Relaxed structures: HfNbRuZn

Shear strain was applied to HfNbRuZn between [001] and [110]. The strain is the decrease of the right angle between them, in hundredths of a radian. Indices refer to the conventional cell of the ordered crystal (I4/mmm). On the tetragonal axes of the simpler crystal in which Nb and Hf aren't told apart, [001] is of the type <001> and [110] is of the type <100>. Only the atoms relaxed in the strained cells.

HfNbRuZn (I4/mmm), relaxed in BEEF-vdW (VASP):
{"group": "I4/mmm", "cell": {"a": 4.464, "c": 13.658}, "sites": [["Hf", "4e", 0, 0, 0.3693], ["Nb", "4e", 0, 0, 0.1302], ["Ru", "4d", 0, 0.5, 0.25], ["Zn", "4c", 0, 0.5, 0]]}

HfNbRuZn (I4/mmm), relaxed in optB86b-vdW (VASP):
{"group": "I4/mmm", "cell": {"a": 4.423, "c": 13.588}, "sites": [["Hf", "4e", 0, 0, 0.3694], ["Nb", "4e", 0, 0, 0.13], ["Ru", "4d", 0, 0.5, 0.25], ["Zn", "4c", 0, 0.5, 0]]}

HfNbRuZn (I4/mmm), relaxed in HISS (our DFT code):
{"group": "I4/mmm", "cell": {"a": 4.452, "c": 13.296}, "sites": [["Hf", "4e", 0, 0, 0.3685], ["Nb", "4e", 0, 0, 0.1273], ["Ru", "4d", 0, 0.5, 0.25], ["Zn", "4c", 0, 0.5, 0]]}

HfNbRuZn (I4/mmm), relaxed in LDA (SIESTA):
{"group": "I4/mmm", "cell": {"a": 4.369, "c": 13.285}, "sites": [["Hf", "4e", 0, 0, 0.3701], ["Nb", "4e", 0, 0, 0.1291], ["Ru", "4d", 0, 0.5, 0.25], ["Zn", "4c", 0, 0.5, 0]]}

HfNbRuZn (I4/mmm), +1.12% shear strain between [001] and [110], relaxed in r2SCAN (our DFT code):
{"group": "C2/m", "cell": {"a": 6.286, "b": 6.286, "c": 7.392, "beta": 114.52}, "sites": [["Hf", "4i", 0.1288, 0.5, 0.7598], ["Nb", "4i", 0.1281, 0, 0.7588], ["Ru", "4g", 0, 0.2495, 0], ["Zn", "4f", 0.25, 0.25, 0.5]]}

HfNbRuZn (I4/mmm), +1.12% shear strain between [001] and [110], relaxed in PBEsol (our DFT code):
{"group": "C2/m", "cell": {"a": 6.216, "b": 6.216, "c": 7.405, "beta": 114.17}, "sites": [["Hf", "4i", 0.1288, 0.5, 0.7598], ["Nb", "4i", 0.1293, 0, 0.761], ["Ru", "4g", 0, 0.2496, 0], ["Zn", "4f", 0.25, 0.25, 0.5]]}

HfNbRuZn (I4/mmm), +1.12% shear strain between [001] and [110], relaxed in BEEF-vdW (VASP):
{"group": "C2/m", "cell": {"a": 6.313, "b": 6.313, "c": 7.492, "beta": 114.28}, "sites": [["Hf", "4i", 0.1296, 0.5, 0.7614], ["Nb", "4i", 0.129, 0, 0.7604], ["Ru", "4g", 0, 0.2496, 0], ["Zn", "4f", 0.25, 0.25, 0.5]]}

HfNbRuZn (I4/mmm), +1.12% shear strain between [001] and [110], relaxed in r2SCAN+SOC (our DFT code):
{"group": "C2/m", "cell": {"a": 6.294, "b": 6.294, "c": 7.372, "beta": 114.63}, "sites": [["Hf", "4i", 0.1288, 0.5, 0.7597], ["Nb", "4i", 0.1278, 0, 0.7581], ["Ru", "4g", 0, 0.2495, 0], ["Zn", "4f", 0.25, 0.25, 0.5]]}

HfNbRuZn (I4/mmm), +1.12% shear strain between [001] and [110], relaxed in HISS (our DFT code):
{"group": "C2/m", "cell": {"a": 6.296, "b": 6.296, "c": 7.327, "beta": 114.8}, "sites": [["Hf", "4i", 0.1307, 0.5, 0.7631], ["Nb", "4i", 0.1258, 0, 0.7546], ["Ru", "4g", 0, 0.2494, 0], ["Zn", "4f", 0.25, 0.25, 0.5]]}

HfNbRuZn (I4/mmm), +2.25% shear strain between [001] and [110], relaxed in r2SCAN (our DFT code):
{"group": "C2/m", "cell": {"a": 6.286, "b": 6.286, "c": 7.36, "beta": 113.98}, "sites": [["Hf", "4i", 0.1278, 0, 0.7598], ["Nb", "4i", 0.1269, 0.5, 0.7587], ["Ru", "4g", 0, 0.251, 0], ["Zn", "4f", 0.25, 0.25, 0.5]]}

HfNbRuZn (I4/mmm), +2.25% shear strain between [001] and [110], relaxed in PBEsol (our DFT code):
{"group": "C2/m", "cell": {"a": 6.216, "b": 6.216, "c": 7.373, "beta": 113.64}, "sites": [["Hf", "4i", 0.1279, 0, 0.7598], ["Nb", "4i", 0.1283, 0.5, 0.7609], ["Ru", "4g", 0, 0.2508, 0], ["Zn", "4f", 0.25, 0.25, 0.5]]}

HfNbRuZn (I4/mmm), +2.25% shear strain between [001] and [110], relaxed in BEEF-vdW (VASP):
{"group": "C2/m", "cell": {"a": 6.313, "b": 6.313, "c": 7.459, "beta": 113.74}, "sites": [["Hf", "4i", 0.1286, 0, 0.7614], ["Nb", "4i", 0.1279, 0.5, 0.7603], ["Ru", "4g", 0, 0.2508, 0], ["Zn", "4f", 0.25, 0.25, 0.5]]}

HfNbRuZn (I4/mmm), +2.25% shear strain between [001] and [110], relaxed in r2SCAN+SOC (our DFT code):
{"group": "C2/m", "cell": {"a": 6.295, "b": 6.294, "c": 7.34, "beta": 114.1}, "sites": [["Hf", "4i", 0.1279, 0, 0.7597], ["Nb", "4i", 0.1267, 0.5, 0.7581], ["Ru", "4g", 0, 0.251, 0], ["Zn", "4f", 0.25, 0.25, 0.5]]}

HfNbRuZn (I4/mmm), +2.25% shear strain between [001] and [110], relaxed in HISS (our DFT code):
{"group": "C2/m", "cell": {"a": 6.296, "b": 6.296, "c": 7.295, "beta": 114.27}, "sites": [["Hf", "4i", 0.13, 0, 0.7631], ["Nb", "4i", 0.1244, 0.5, 0.7547], ["Ru", "4g", 0, 0.2512, 0], ["Zn", "4f", 0.25, 0.25, 0.5]]}

HfNbRuZn (I4/mmm), +3.38% shear strain between [001] and [110], relaxed in r2SCAN (our DFT code):
{"group": "C2/m", "cell": {"a": 6.287, "b": 6.286, "c": 7.328, "beta": 113.45}, "sites": [["Hf", "4i", 0.127, 0, 0.7598], ["Nb", "4i", 0.1259, 0.5, 0.7587], ["Ru", "4g", 0, 0.2515, 0], ["Zn", "4f", 0.25, 0.25, 0.5]]}

HfNbRuZn (I4/mmm), +3.38% shear strain between [001] and [110], relaxed in PBEsol (our DFT code):
{"group": "C2/m", "cell": {"a": 6.217, "b": 6.216, "c": 7.341, "beta": 113.1}, "sites": [["Hf", "4i", 0.1271, 0, 0.7599], ["Nb", "4i", 0.1274, 0.5, 0.7609], ["Ru", "4g", 0, 0.2511, 0], ["Zn", "4f", 0.25, 0.25, 0.5]]}

HfNbRuZn (I4/mmm), +3.38% shear strain between [001] and [110], relaxed in BEEF-vdW (VASP):
{"group": "C2/m", "cell": {"a": 6.314, "b": 6.313, "c": 7.427, "beta": 113.2}, "sites": [["Hf", "4i", 0.1278, 0, 0.7614], ["Nb", "4i", 0.1269, 0.5, 0.7603], ["Ru", "4g", 0, 0.2512, 0], ["Zn", "4f", 0.25, 0.25, 0.5]]}

HfNbRuZn (I4/mmm), +3.38% shear strain between [001] and [110], relaxed in optB86b-vdW (VASP):
{"group": "C2/m", "cell": {"a": 6.256, "b": 6.255, "c": 7.384, "beta": 113.11}, "sites": [["Hf", "4i", 0.1278, 0, 0.7611], ["Nb", "4i", 0.127, 0.5, 0.7599], ["Ru", "4g", 0, 0.2509, 0], ["Zn", "4f", 0.25, 0.25, 0.5]]}

HfNbRuZn (I4/mmm), +3.38% shear strain between [001] and [110], relaxed in r2SCAN+SOC (our DFT code):
{"group": "C2/m", "cell": {"a": 6.295, "b": 6.294, "c": 7.308, "beta": 113.56}, "sites": [["Hf", "4i", 0.1271, 0, 0.7597], ["Nb", "4i", 0.1257, 0.5, 0.7581], ["Ru", "4g", 0, 0.2515, 0], ["Zn", "4f", 0.25, 0.25, 0.5]]}

HfNbRuZn (I4/mmm), +3.38% shear strain between [001] and [110], relaxed in HSE06 (our DFT code):
{"group": "C2/m", "cell": {"a": 6.28, "b": 6.28, "c": 7.34, "beta": 113.38}, "sites": [["Hf", "4i", 0.1286, 0, 0.7627], ["Nb", "4i", 0.1253, 0.5, 0.7589], ["Ru", "4g", 0, 0.2519, 0], ["Zn", "4f", 0.25, 0.25, 0.5]]}

HfNbRuZn (I4/mmm), +3.38% shear strain between [001] and [110], relaxed in HISS (our DFT code):
{"group": "C2/m", "cell": {"a": 6.297, "b": 6.296, "c": 7.264, "beta": 113.73}, "sites": [["Hf", "4i", 0.1294, 0, 0.7631], ["Nb", "4i", 0.1232, 0.5, 0.7548], ["Ru", "4g", 0, 0.2518, 0], ["Zn", "4f", 0.25, 0.25, 0.5]]}

HfNbRuZn (I4/mmm), +3.38% shear strain between [001] and [110], relaxed in LDA (SIESTA):
{"group": "C2/m", "cell": {"a": 6.178, "b": 6.177, "c": 7.233, "beta": 113.33}, "sites": [["Hf", "4i", 0.1273, 0, 0.7599], ["Nb", "4i", 0.1264, 0.5, 0.7581], ["Ru", "4g", 0, 0.2508, 0], ["Zn", "4f", 0.25, 0.25, 0.5]]}
